Computed properties of MnBe3Se4 (P-43m)

MnBe3Se4 was modelled from BeSe (F-43m) by replacing 25% of the Be by Mn in an ordered pattern.

Method
Structure relaxed by r2SCAN in the program VASP. Relaxed separately: the hybrid HSE06 (VASP), PBEsol (VASP) and the machine-learned potential SevenNet-l3i5.

Computing times, on virtual CPUs of a shared Intel Xeon server
Method | k-points | One run
r2SCAN (VASP) | 8×8×8 | not given
PBEsol (VASP) | 8×8×8 | not given
HSE03 (VASP) | 4×4×4 | not given
HSE06 (VASP) | 3×3×3 | not given
SevenNet-l3i5 | n/a | under 1 s on 1 CPU
PBEsol+DMFT (w2dynamics) | 10×10×10 | 9.1 min on 8 CPUs
One run is the wall time to compute the 8-atom cell from scratch, at fixed geometry with those k-points, plus any analysis of its bands, orbitals and charges, which differs between methods. Semilocal runs correct the energies, forces and stresses of HSE06 (VASP) for a coarse k-mesh, and a single run's time leaves them out. DMFT's k-points and times are for primitive cells, which can have fewer atoms, and one run covers its bands and all the iterations of its loop.

The formation energy's elemental references include antiferromagnetic fcc Mn. The HSE06 k-mesh is coarse, which can put its gap about 0.05 eV off. Bulk MnBe3Se4 was computed with parallel spins. At its relaxed geometry under PBEsol, the lower of two antiparallel starts ends about 30 meV per magnetic atom lower, so the moment, gap and stability given are not the ground state's.

Structure
{"space_group": "P-43m (No. 215)", "abc_angstrom": [5.356, 5.356, 5.356], "angles": [90, 90, 90], "sites": [["Mn", "1a", 0, 0, 0], ["Be", "3c", 0, 0.5, 0.5], ["Se", "4e", 0.2657, 0.2657, 0.2657]]}

Mn has 4 Se at 2.46 Å; Be has 4 Se at 2.27 Å.

Stability
At 0 K, PBEsol finds no imaginary vibration at the zone centre. Its r2SCAN energy of mixing from BeSe and MnSe in the F-43m structure is +52 meV/atom.

Properties
Property | r2SCAN | HSE06 | PBEsol | SevenNet-l3i5
Band gap (eV) | 2.02 | 2.74 | 1.10 | n/a
Formation energy (eV/atom) | −0.875 | −0.899 | −0.611 | −0.683
Spin moment per atom (μB) | 0.63 | 0.62 | 0.63 | n/a
Volume per atom (Å³) | 19.20 | 19.16 | 18.66 | 19.67
Bulk modulus (GPa) | 73 | n/a | 72 | 69
Harmonic-mean electron mass (m_e) | n/a | 0.482 | n/a | n/a

In r2SCAN the valence edge is mainly Se p and Mn d. Local-orbital PBEsol in the program GPAW disagrees on the harmonic-mean electron mass, giving 0.941 m_e. Dynamical mean-field theory (PBEsol+DMFT in w2dynamics; U = 6 eV and J = 0.76 eV on Mn d; a static U of 3 eV on Se p) describes the paramagnet at 600 K. Such results depend on U and J, and a gap is typically 0.6 eV off. The paramagnet is an insulator, whose states are 32% Mn d just below the gap and 18% just above. It has a gap of about 3.1 eV and unscreened d moments of up to 4.8 μB.